Relaxed structures: InMnVF6

In InMnVF6, every F atom was replaced by H, Cl or Br. Each began in the structure of InMnVF6, and the atoms and the lattice relaxed within its symmetry.

InMnVF6 (P312), spin-polarized, relaxed in LDA (SIESTA):
{"group": "P312", "cell": {"a": 5.382, "c": 5.325}, "sites": [["F", "6l", 0.0358, 0.3139, 0.2014], ["In", "1f", "2/3", "1/3", 0.5], ["Mn", "1c", "1/3", "2/3", 0], ["V", "1a", 0, 0, 0]]}

InMnVH6 (P312), spin-polarized, unstable to distortion according to a learned potential, relaxed in LDA (SIESTA) (doubtful):
{"group": "P312", "cell": {"a": 4.089, "c": 5.908}, "sites": [["H", "6l", 0.0443, 0.3665, 0.1882], ["In", "1f", "2/3", "1/3", 0.5], ["Mn", "1c", "1/3", "2/3", 0], ["V", "1a", 0, 0, 0]]}

InMnVCl6 (P312), spin-polarized, relaxed in PBEsol (our DFT code):
{"group": "P312", "cell": {"a": 6.308, "c": 6.677}, "sites": [["Cl", "6l", 0.0303, 0.321, 0.2053], ["In", "1f", "2/3", "1/3", 0.5], ["Mn", "1c", "1/3", "2/3", 0], ["V", "1a", 0, 0, 0]]}

InMnVCl6 (P312), spin-polarized, relaxed in r2SCAN (our DFT code):
{"group": "P312", "cell": {"a": 6.41, "c": 6.312}, "sites": [["Cl", "6l", 0.0293, 0.3242, 0.2217], ["In", "1f", "2/3", "1/3", 0.5], ["Mn", "1c", "1/3", "2/3", 0], ["V", "1a", 0, 0, 0]]}

InMnVCl6 (P312), spin-polarized, relaxed in LDA (SIESTA) (doubtful: it relaxed to a cell whose proportions differ from the given one's by over 8%):
{"group": "P312", "cell": {"a": 6.256, "c": 6.102}, "sites": [["Cl", "6l", 0.0435, 0.323, 0.2276], ["In", "1f", "2/3", "1/3", 0.5], ["Mn", "1c", "1/3", "2/3", 0], ["V", "1a", 0, 0, 0]]}

InMnVBr6 (P312), spin-polarized, relaxed in PBEsol (our DFT code):
{"group": "P312", "cell": {"a": 6.669, "c": 6.792}, "sites": [["Br", "6l", 0.031, 0.3237, 0.2163], ["In", "1f", "2/3", "1/3", 0.5], ["Mn", "1c", "1/3", "2/3", 0], ["V", "1a", 0, 0, 0]]}

InMnVBr6 (P312), spin-polarized, relaxed in LDA (SIESTA):
{"group": "P312", "cell": {"a": 6.606, "c": 6.361}, "sites": [["Br", "6l", 0.0408, 0.3255, 0.2319], ["In", "1f", "2/3", "1/3", 0.5], ["Mn", "1c", "1/3", "2/3", 0], ["V", "1a", 0, 0, 0]]}
